Relaxed structures: Ta2NbW5

In Ta2NbW5, one Nb atom in 4 was replaced by Sc or Ti. All runs used one cell of 32 atoms, in which the atoms and the lattice relaxed.

Ta2NbW5 (P-4m2), relaxed in PBEsol:
{"group": "P-4m2", "cell": {"a": 4.513, "c": 6.386}, "sites": [["Nb", "1c", 0.5, 0.5, 0.5], ["Ta", "2g", 0, 0.5, 0.2482], ["W", "1a", 0, 0, 0], ["W", "1b", 0.5, 0.5, 0], ["W", "1d", 0, 0, 0.5], ["W", "2g", 0, 0.5, 0.7522]]}

Ta2NbW5 (P-4m2), relaxed in HSE06:
{"group": "P-4m2", "cell": {"a": 4.528, "c": 6.411}, "sites": [["Nb", "1c", 0.5, 0.5, 0.5], ["Ta", "2g", 0, 0.5, 0.2478], ["W", "1a", 0, 0, 0], ["W", "1b", 0.5, 0.5, 0], ["W", "1d", 0, 0, 0.5], ["W", "2g", 0, 0.5, 0.7527]]}

Sc substituting for Nb in Ta2NbW5 (P-4m2), 1 in 4, relaxed in r2SCAN:
{"group": "I-4m2", "cell": {"a": 9.076, "c": 12.879}, "sites": [["Nb", "2d", 0, 0.5, 0.75], ["Nb", "4e", 0, 0, 0.2501], ["Sc", "2c", 0, 0.5, 0.25], ["Ta", "8i", 0, 0.2479, 0.3775], ["Ta", "8i", 0, 0.2512, 0.8755], ["W", "2a", 0, 0, 0], ["W", "2b", 0, 0, 0.5], ["W", "4f", 0, 0.5, 0.0013], ["W", "8g", 0.25, 0.25, 0.5], ["W", "8h", 0.2482, 0.2518, 0.25], ["W", "8i", 0, 0.2466, 0.1216], ["W", "8i", 0, 0.2505, 0.6238]]}

Sc substituting for Nb in Ta2NbW5 (P-4m2), 1 in 4, relaxed in PBEsol:
{"group": "I-4m2", "cell": {"a": 9.027, "c": 12.797}, "sites": [["Nb", "2d", 0, 0.5, 0.75], ["Nb", "4e", 0, 0, 0.25], ["Sc", "2c", 0, 0.5, 0.25], ["Ta", "8i", 0, 0.2479, 0.3772], ["Ta", "8i", 0, 0.2511, 0.8754], ["W", "2a", 0, 0, 0], ["W", "2b", 0, 0, 0.5], ["W", "4f", 0, 0.5, 0.0011], ["W", "8g", 0.2499, 0.2499, 0.5], ["W", "8h", 0.2485, 0.2515, 0.25], ["W", "8i", 0, 0.247, 0.1221], ["W", "8i", 0, 0.2506, 0.624]]}

Sc substituting for Nb in Ta2NbW5 (P-4m2), 1 in 4, relaxed in HSE06:
{"group": "I-4m2", "cell": {"a": 9.063, "c": 12.863}, "sites": [["Nb", "2d", 0, 0.5, 0.75], ["Nb", "4e", 0, 0, 0.25], ["Sc", "2c", 0, 0.5, 0.25], ["Ta", "8i", 0, 0.2477, 0.3777], ["Ta", "8i", 0, 0.2513, 0.8754], ["W", "2a", 0, 0, 0], ["W", "2b", 0, 0, 0.5], ["W", "4f", 0, 0.5, 0.0018], ["W", "8g", 0.25, 0.25, 0.5], ["W", "8h", 0.248, 0.252, 0.25], ["W", "8i", 0, 0.2462, 0.1213], ["W", "8i", 0, 0.2504, 0.6238]]}

Ti substituting for Nb in Ta2NbW5 (P-4m2), 1 in 4, relaxed in r2SCAN:
{"group": "I-4m2", "cell": {"a": 9.06, "c": 12.838}, "sites": [["Nb", "2d", 0, 0.5, 0.75], ["Nb", "4e", 0, 0, 0.2501], ["Ta", "8i", 0, 0.2501, 0.3762], ["Ta", "8i", 0, 0.2505, 0.8759], ["Ti", "2c", 0, 0.5, 0.25], ["W", "2a", 0, 0, 0], ["W", "2b", 0, 0, 0.5], ["W", "4f", 0, 0.5, 0.0014], ["W", "8g", 0.2499, 0.2499, 0.5], ["W", "8h", 0.2482, 0.2518, 0.25], ["W", "8i", 0, 0.2497, 0.1234], ["W", "8i", 0, 0.2502, 0.6237]]}

Ti substituting for Nb in Ta2NbW5 (P-4m2), 1 in 4, relaxed in PBEsol:
{"group": "I-4m2", "cell": {"a": 9.014, "c": 12.758}, "sites": [["Nb", "2d", 0, 0.5, 0.75], ["Nb", "4e", 0, 0, 0.2501], ["Ta", "8i", 0, 0.2502, 0.3758], ["Ta", "8i", 0, 0.2504, 0.8757], ["Ti", "2c", 0, 0.5, 0.25], ["W", "2a", 0, 0, 0], ["W", "2b", 0, 0, 0.5], ["W", "4f", 0, 0.5, 0.0013], ["W", "8g", 0.2499, 0.2499, 0.5], ["W", "8h", 0.2484, 0.2516, 0.25], ["W", "8i", 0, 0.2499, 0.1238], ["W", "8i", 0, 0.2502, 0.6239]]}

Ti substituting for Nb in Ta2NbW5 (P-4m2), 1 in 4, relaxed in HSE06:
{"group": "I-4m2", "cell": {"a": 9.041, "c": 12.828}, "sites": [["Nb", "2d", 0, 0.5, 0.75], ["Nb", "4e", 0, 0, 0.2501], ["Ta", "8i", 0, 0.2499, 0.3763], ["Ta", "8i", 0, 0.2506, 0.8758], ["Ti", "2c", 0, 0.5, 0.25], ["W", "2a", 0, 0, 0], ["W", "2b", 0, 0, 0.5], ["W", "4f", 0, 0.5, 0.0015], ["W", "8g", 0.2499, 0.2499, 0.5], ["W", "8h", 0.2479, 0.2521, 0.25], ["W", "8i", 0, 0.2495, 0.1232], ["W", "8i", 0, 0.2502, 0.6237]]}
